Relaxed structures: BSi2P

A uniaxial stress strained BSi2P along [100]. Positive strain is tensile. The atoms and the rest of the lattice relaxed, so that the only stress is the imposed one.

BSi2P (I-42d), relaxed in LDA (VASP):
{"group": "I-42d", "cell": {"a": 4.935, "c": 9.796}, "sites": [["B", "4a", 0, 0, 0], ["P", "4b", 0, 0, 0.5], ["Si", "8d", 0.1998, 0.75, 0.125]]}

BSi2P (I-42d), -1.2% uniaxial strain along [100], relaxed in r2SCAN (VASP):
{"group": "I2_12_12_1", "cell": {"a": 4.903, "b": 4.977, "c": 9.885}, "sites": [["B", "4c", 0, 0.25, 0.6253], ["P", "4c", 0, 0.25, 0.1247], ["Si", "4a", 0.2014, 0, 0.75], ["Si", "4b", 0.25, 0.4513, 0.5]]}

BSi2P (I-42d), -1.2% uniaxial strain along [100], relaxed in PBEsol (Quantum ESPRESSO):
{"group": "I2_12_12_1", "cell": {"a": 4.893, "b": 4.968, "c": 9.866}, "sites": [["B", "4c", 0, 0.25, 0.6253], ["P", "4c", 0, 0.25, 0.1246], ["Si", "4a", 0.2003, 0, 0.75], ["Si", "4b", 0.25, 0.4502, 0.5]]}

BSi2P (I-42d), -1.2% uniaxial strain along [100], relaxed in LDA (VASP):
{"group": "I2_12_12_1", "cell": {"a": 4.875, "b": 4.95, "c": 9.827}, "sites": [["B", "4c", 0, 0.25, 0.6253], ["P", "4c", 0, 0.25, 0.1246], ["Si", "4a", 0.1997, 0, 0.75], ["Si", "4b", 0.25, 0.4496, 0.5]]}

BSi2P (I-42d), +1.2% uniaxial strain along [100], relaxed in r2SCAN (VASP):
{"group": "I2_12_12_1", "cell": {"a": 4.949, "b": 5.022, "c": 9.83}, "sites": [["B", "4c", 0, 0.25, 0.6253], ["P", "4c", 0, 0.25, 0.1247], ["Si", "4a", 0.2017, 0.5, 0.75], ["Si", "4b", 0.25, 0.0483, 0.5]]}

BSi2P (I-42d), +1.2% uniaxial strain along [100], relaxed in PBEsol (Quantum ESPRESSO):
{"group": "I2_12_12_1", "cell": {"a": 4.937, "b": 5.011, "c": 9.806}, "sites": [["B", "4c", 0, 0.25, 0.6253], ["P", "4c", 0, 0.25, 0.1247], ["Si", "4a", 0.2007, 0.5, 0.75], ["Si", "4b", 0.25, 0.0494, 0.5]]}

BSi2P (I-42d), +1.2% uniaxial strain along [100], relaxed in LDA (VASP):
{"group": "I2_12_12_1", "cell": {"a": 4.92, "b": 4.994, "c": 9.767}, "sites": [["B", "4c", 0, 0.25, 0.6253], ["P", "4c", 0, 0.25, 0.1247], ["Si", "4a", 0.2, 0.5, 0.75], ["Si", "4b", 0.25, 0.05, 0.5]]}

BSi2P (I-42d), +2.4% uniaxial strain along [100], relaxed in r2SCAN (VASP):
{"group": "I2_12_12_1", "cell": {"a": 4.936, "b": 5.081, "c": 9.805}, "sites": [["B", "4c", 0, 0.25, 0.6256], ["P", "4c", 0, 0.25, 0.1244], ["Si", "4a", 0.2019, 0.5, 0.75], ["Si", "4b", 0.25, 0.0482, 0.5]]}

BSi2P (I-42d), +2.4% uniaxial strain along [100], relaxed in PBEsol (Quantum ESPRESSO):
{"group": "I2_12_12_1", "cell": {"a": 4.924, "b": 5.071, "c": 9.779}, "sites": [["B", "4c", 0, 0.25, 0.6256], ["P", "4c", 0, 0.25, 0.1243], ["Si", "4a", 0.2008, 0.5, 0.75], ["Si", "4b", 0.25, 0.0493, 0.5]]}

BSi2P (I-42d), +2.4% uniaxial strain along [100], relaxed in LDA (VASP):
{"group": "I2_12_12_1", "cell": {"a": 4.906, "b": 5.053, "c": 9.74}, "sites": [["B", "4c", 0, 0.25, 0.6256], ["P", "4c", 0, 0.25, 0.1243], ["Si", "4a", 0.2002, 0.5, 0.75], ["Si", "4b", 0.25, 0.0499, 0.5]]}

BSi2P (I-42d), +2.4% uniaxial strain along [100], other dimensions held, relaxed in r2SCAN (VASP):
{"group": "I2_12_12_1", "cell": {"a": 4.962, "b": 5.081, "c": 9.856}, "sites": [["B", "4c", 0, 0.25, 0.6255], ["P", "4c", 0, 0.25, 0.1245], ["Si", "4a", 0.202, 0.5, 0.75], ["Si", "4b", 0.25, 0.048, 0.5]]}

BSi2P (I-42d), +2.4% uniaxial strain along [100], other dimensions held, relaxed in PBEsol (Quantum ESPRESSO):
{"group": "I2_12_12_1", "cell": {"a": 4.952, "b": 5.071, "c": 9.835}, "sites": [["B", "4c", 0, 0.25, 0.6255], ["P", "4c", 0, 0.25, 0.1245], ["Si", "4a", 0.2009, 0.5, 0.75], ["Si", "4b", 0.25, 0.0491, 0.5]]}

BSi2P (I-42d), +2.4% uniaxial strain along [100], other dimensions held, relaxed in LDA (VASP):
{"group": "I2_12_12_1", "cell": {"a": 4.935, "b": 5.053, "c": 9.796}, "sites": [["B", "4c", 0, 0.25, 0.6255], ["P", "4c", 0, 0.25, 0.1245], ["Si", "4a", 0.2003, 0.5, 0.75], ["Si", "4b", 0.25, 0.0497, 0.5]]}
